Tetragonal CoPt3 from first principles

The starting structure is a calculated one from the Alexandria database (agm004090745).

VASP relaxed the cell in PBEsol, with PBE PAW potentials (Co, Pt), a 500 eV cutoff, Gaussian smearing of 0.1 eV. A copy was also relaxed with the machine-learned potential PET-OMat-S and rSCAN (VASP).

Computing times, on virtual CPUs of a shared Intel Xeon server
Method | k-points | One run
PBEsol (VASP) | 13×13×5 | not given
rSCAN (VASP) | 13×13×5 | not given
OFR2 (VASP) | 13×13×5 | not given
RPA@PBEsol (VASP) | n/a | not given
PET-OMat-S | n/a | under 1 s on 1 CPU
PBEsol+DMFT (w2dynamics) | 22×22×8 | 6.7 min on 8 CPUs
One run is the wall time to compute the 4-atom cell from scratch, at fixed geometry with those k-points, plus any analysis of its bands, orbitals and charges, which differs between methods. The RPA's time for a cell covers about twenty starts of its program, on the primitive cell and several k-meshes, which count as one run. DMFT's k-points and times are for primitive cells, which can have fewer atoms, and one run covers its bands and all the iterations of its loop.

The anisotropy is the energy with the spins across an axis, as a mean over such directions, less that with them along it. Here that axis is the crystal's main axis of symmetry. It is the spin-orbit part alone, with no dipolar or shape energy, for a perfectly ordered crystal at 0 K, from the magnetic force theorem on a finer k-mesh than the one listed (in the first method, 24×24×9). In tests on 17 metals, PBEsol gave the measured sign for 16, but came within a factor of two for only 10. Bulk CoPt3 was computed with parallel spins. At its relaxed geometry under PBEsol, the lower of two antiparallel starts ends within 15 meV per magnetic atom, so the true order is left open.

Tetragonal, P4/mmm (No. 123), with a = 2.713 Å, c = 7.600 Å
Co 1a (0, 0, 0)
Pt 1b (0, 0, 1/2), 2h (1/2, 1/2, 0.231)

Property | Method and value
Formation energy (eV/atom) | PBEsol gives −0.062, PET-OMat-S gives −0.085, rSCAN gives −0.111
Spin moment per atom (μB) | PBEsol gives 0.70, rSCAN gives 0.81
Volume per atom (Å³) | PBEsol gives 13.99, PET-OMat-S gives 14.53, rSCAN gives 14.33
Magnetocrystalline anisotropy (positive for an easy axis), in meV/atom | PBEsol gives 0.480

It has no band gap in PBEsol, and the states at the Fermi level are mainly Pt d and Co d. With levels on about a quarter more k-points along each axis than its usual fine mesh, PBEsol gives a magnetocrystalline anisotropy (positive for an easy axis) of 0.630 meV/atom. Dynamical mean-field theory (PBEsol+DMFT in w2dynamics; U = 7.3 eV and J = 0.88 eV on Co d) describes the paramagnet at 600 K. Such results depend on U and J. The paramagnet is a metal whose quasiparticles are damped, so its mass enhancement is rough. It has a mass enhancement of 2.2 and unscreened d moments of up to 1.3 μB.

At 0 K, PBEsol finds no imaginary vibration at the zone centre. The RPA's numerical error is about 5 meV per atom in a crystal with a clear gap and 15 in one without (40 in a magnetic metal), or at times three times that, so it doesn't resolve smaller differences. Its formation energies count from magnetic elements whose own energies can be 0.1 to 0.2 eV per atom off. In RPA@PBEsol (VASP), at the PBEsol geometry and so with some strain energy, this crystal's formation energy from the elements is −0.116 eV/atom.